Computed properties of K2Hg3Ge2Te8 (C2)

This crystal was derived from K2Hg3Ge2S8 (C2) by replacing S by Te.

We optimised the atoms and lattice with plane-wave PBE in VASP, keeping the symmetry. We then ran the hybrid HSE06@PBE (GPAW) on the result. For comparison we relaxed it with the machine-learned potential PET-OMat-S.

Computing times, on virtual CPUs of a shared server
Method | k-points | One run
PBE (VASP) | 4×4×3 | not given
r2SCAN+D3(BJ) (VASP) | 4×4×3 | not given
HSE06@PBE (GPAW) | 2×2×1 | 2.7 min on 4 CPUs
PET-OMat-S | n/a | under 1 s on 1 CPU
One run is the wall time to compute the 15-atom cell from scratch, at fixed geometry with those k-points, plus any analysis of its bands, orbitals and charges, which differs between methods.

Spin-orbit coupling is left out of the properties listed below, though the crystal holds Hg and Te.

The crystal is monoclinic (C2). Its primitive cell in fractional coordinates:
a, b, c = 7.356, 7.356, 10.874 Å; α, β, γ = 90.81°, 90.81°, 82.59°
Te 0.2715 0.2527 0.9381
Te 0.7473 0.7285 0.0619
Te 0.8564 0.2165 0.2532
Te 0.7835 0.1436 0.7468
Te 0.375 0.7627 0.7474
Te 0.2729 0.2524 0.5417
Te 0.7476 0.7271 0.4583
Te 0.2373 0.625 0.2526
K 0.931 0.6067 0.7578
K 0.3933 0.069 0.2422
Ge 0.8947 0.5683 0.2626
Ge 0.4317 0.1053 0.7374
Hg 0.491 0.509 0
Hg 0.8308 0.1692 0.5
Hg 0.4001 0.5999 0.5

Property | Method and value
Band gap (eV) | PBE gives 0.70, HSE06@PBE gives 1.24
Formation energy (eV/atom) | PBE gives −0.325, PET-OMat-S gives −0.333
Volume per atom (Å³) | PBE gives 38.89, PET-OMat-S gives 38.91
Bulk modulus (GPa) | PET-OMat-S gives 12

In PBE the gap is direct; the valence edge is mainly Te p; the conduction edge is mainly Te p and Ge s. Local-orbital PBE+D3(BJ) in the program CP2K disagrees on the volume per atom, giving 35.06 Å³.

At 0 K, PET-OMat-S finds no imaginary vibration in a supercell of 60 atoms.